Relaxed structures: MgF2

In MgF2, every F atom was replaced by H or Cl. Each began in the structure of MgF2, and the atoms and the lattice relaxed within its symmetry.

MgF2 (P42/mnm), relaxed in PW91 (SIESTA):
{"group": "P4_2/mnm", "cell": {"a": 4.712, "c": 3.132}, "sites": [["F", "4f", 0.1956, 0.8044, 0.5], ["Mg", "2a", 0, 0, 0]]}

MgCl2 (P42/mnm), relaxed in PW91 (SIESTA):
{"group": "P4_2/mnm", "cell": {"a": 6.027, "c": 3.781}, "sites": [["Cl", "4f", 0.1957, 0.8043, 0.5], ["Mg", "2a", 0, 0, 0]]}
